Relaxed structures from a DFT study of interstitial B in ZrO2 (P21/c)

They can include metastable forms and reference structures, such as a clean host or a free molecule. Learned potentials proposed many of the starting structures, and made any amorphous part.

A periodic cell (BO48Zr24, net moment 1 μB), relaxed in HSE06:
73
Lattice="6.0144 -5.2253 -5.2696 6.0144 5.2253 -5.2696 3.4302 0 10.5104" pbc="T T T"
O 8.532 0.981 -7.143
Zr 10.165 -0.204 -6.667
Zr 7.347 -2.861 -6.353
Zr 7.309 2.405 -6.38
O 9.182 -2 -6.222
O 11.042 1.353 -5.384
O 11.507 -1.314 -5.155
O 6.16 -1.33 -5.126
O 6.247 3.919 -5.12
B 8.898 0.12 -4.622
O 8.084 -3.452 -4.419
O 8.352 1.466 -4.415
Zr 9.869 -2.405 -4.247
Zr 12.048 0.217 -3.751
Zr 6.687 0.17 -3.675
O 8.585 -0.764 -3.515
O 5.366 -3.883 -2.745
O 5.218 1.369 -2.703
O 10.508 1.372 -2.736
O 5.759 -1.356 -2.476
O 10.888 -1.308 -2.534
O 5.83 3.882 -2.517
O 12.829 0.891 -1.856
O 7.7 -4.345 -1.839
O 2.436 0.769 -1.775
O 7.628 0.884 -1.842
Zr 4.191 -0.23 -1.484
Zr 9.377 -0.17 -1.485
Zr 14.529 -0.228 -1.542
Zr 6.52 -2.849 -1.119
Zr 6.469 2.417 -1.12
O 8.22 -1.704 -0.831
O 8.226 3.493 -0.81
O 3.024 -1.749 -0.723
O 4.918 1.265 -0.09
O 10.052 1.268 -0.118
O 10.525 -1.263 0.121
O 5.397 -1.233 0.137
O 7.291 -3.509 0.795
O 7.262 1.716 0.786
O 12.383 1.699 0.757
Zr 8.967 -2.4 1.103
Zr 3.91 -2.335 1.134
Zr 8.946 2.84 1.096
Zr 11.195 0.216 1.535
Zr 6.082 0.252 1.541
Zr 0.884 0.203 1.558
O 2.62 -0.923 1.842
O 7.787 -0.891 1.843
O 12.894 -0.869 1.848
O 7.756 4.323 1.841
O 9.636 -3.883 2.497
O 9.618 1.339 2.511
O 4.509 1.369 2.5
O 4.971 -1.318 2.762
O 10.109 -1.342 2.777
O 10.083 3.854 2.753
O 6.83 0.914 3.441
Zr 3.383 -0.223 3.738
Zr 8.528 -0.234 3.741
Zr 5.628 -2.835 4.16
Zr 5.605 2.406 4.159
O 7.309 -1.724 4.458
O 7.316 3.525 4.486
O 9.197 -4.001 5.143
O 4.057 1.272 5.127
O 9.237 1.274 5.157
O 4.515 -1.27 5.396
O 6.362 1.726 6.072
Zr 8.069 -2.445 6.369
Zr 8.06 2.883 6.407
Zr 5.196 0.213 6.788
O 6.901 -0.911 7.106

A periodic cell (BO48Zr24, net moment 1 μB), relaxed in DD-RSH-CAM:
73
Lattice="6.0144 -5.2253 -5.2696 6.0144 5.2253 -5.2696 3.4302 0 10.5104" pbc="T T T"
O 8.543 1.01 -7.169
Zr 10.151 -0.196 -6.668
Zr 7.353 -2.863 -6.353
Zr 7.308 2.407 -6.381
O 9.172 -1.991 -6.194
O 11.062 1.349 -5.387
O 6.142 -1.335 -5.114
O 11.473 -1.312 -5.136
O 6.232 3.915 -5.11
B 8.869 0.148 -4.655
O 8.092 -3.466 -4.427
O 8.345 1.476 -4.42
Zr 9.868 -2.427 -4.239
Zr 12.069 0.219 -3.752
Zr 6.688 0.17 -3.672
O 8.612 -0.737 -3.539
O 5.382 -3.878 -2.758
O 5.224 1.371 -2.708
O 10.531 1.37 -2.749
O 5.748 -1.352 -2.466
O 10.877 -1.315 -2.521
O 5.823 3.881 -2.506
O 7.709 -4.337 -1.853
O 7.628 0.891 -1.851
O 12.848 0.911 -1.881
O 2.448 0.782 -1.793
Zr 4.187 -0.235 -1.483
Zr 9.372 -0.167 -1.491
Zr 14.524 -0.229 -1.537
Zr 6.524 -2.853 -1.121
Zr 6.467 2.418 -1.117
O 8.217 -1.697 -0.83
O 8.209 3.505 -0.792
O 3.013 -1.735 -0.701
O 4.927 1.266 -0.094
O 10.063 1.271 -0.135
O 10.513 -1.264 0.131
O 5.382 -1.233 0.146
O 12.398 1.674 0.731
O 7.309 -3.521 0.775
O 7.266 1.708 0.773
Zr 8.967 -2.399 1.101
Zr 3.905 -2.334 1.137
Zr 8.944 2.834 1.096
Zr 11.198 0.218 1.533
Zr 6.091 0.251 1.541
Zr 0.886 0.199 1.561
O 2.615 -0.932 1.862
O 7.778 -0.906 1.855
O 12.878 -0.891 1.869
O 7.75 4.307 1.857
O 9.657 -3.883 2.483
O 9.63 1.336 2.499
O 4.525 1.361 2.493
O 4.956 -1.32 2.775
O 10.098 -1.342 2.789
O 10.066 3.853 2.769
O 6.843 0.925 3.422
Zr 3.377 -0.228 3.746
Zr 8.526 -0.239 3.744
Zr 5.635 -2.838 4.159
Zr 5.613 2.402 4.158
O 7.294 -1.705 4.478
O 7.303 3.544 4.505
O 9.215 -4.006 5.131
O 4.074 1.273 5.118
O 9.243 1.273 5.145
O 4.498 -1.275 5.41
O 6.375 1.707 6.054
Zr 8.064 -2.445 6.37
Zr 8.057 2.884 6.413
Zr 5.203 0.212 6.786
O 6.889 -0.932 7.127
